Relaxed structures: ZrSnO4

Biaxial strain was applied to ZrSnO4 in the (010) plane. Positive strain is tensile. Indices refer to the conventional cell of the ordered crystal (Cmmm). On the tetragonal axes of the simpler crystal in which Sn and Zr aren't told apart, (010) is of the type {110}. The atoms and the rest of the lattice relaxed, so that the only stress is the imposed one.

ZrSnO4 (Cmmm), -1% biaxial strain in the (010) plane, relaxed in PBEsol (Quantum ESPRESSO) (doubtful):
{"group": "Cmmm", "cell": {"a": 6.733, "b": 6.889, "c": 3.18}, "sites": [["O", "4h", 0.196, 0, 0.5], ["O", "4i", 0, 0.3058, 0], ["Sn", "2c", 0, 0.5, 0.5], ["Zr", "2a", 0, 0, 0]]}

ZrSnO4 (Cmmm), -2% biaxial strain in the (010) plane, relaxed in PBEsol (Quantum ESPRESSO) (doubtful):
{"group": "Cmmm", "cell": {"a": 6.665, "b": 6.913, "c": 3.148}, "sites": [["O", "4h", 0.1966, 0, 0.5], ["O", "4i", 0, 0.305, 0], ["Sn", "2c", 0, 0.5, 0.5], ["Zr", "2a", 0, 0, 0]]}

ZrSnO4 (Cmmm), -3% biaxial strain in the (010) plane, relaxed in PBEsol (Quantum ESPRESSO) (doubtful):
{"group": "Cmmm", "cell": {"a": 6.597, "b": 6.936, "c": 3.115}, "sites": [["O", "4h", 0.1972, 0, 0.5], ["O", "4i", 0, 0.3041, 0], ["Sn", "2c", 0, 0.5, 0.5], ["Zr", "2a", 0, 0, 0]]}

ZrSnO4 (Cmmm), -3% biaxial strain in the (010) plane, other dimensions held, relaxed in PBEsol (Quantum ESPRESSO) (doubtful):
{"group": "Cmmm", "cell": {"a": 6.597, "b": 6.866, "c": 3.115}, "sites": [["O", "4h", 0.1974, 0, 0.5], ["O", "4i", 0, 0.3043, 0], ["Sn", "2c", 0, 0.5, 0.5], ["Zr", "2a", 0, 0, 0]]}
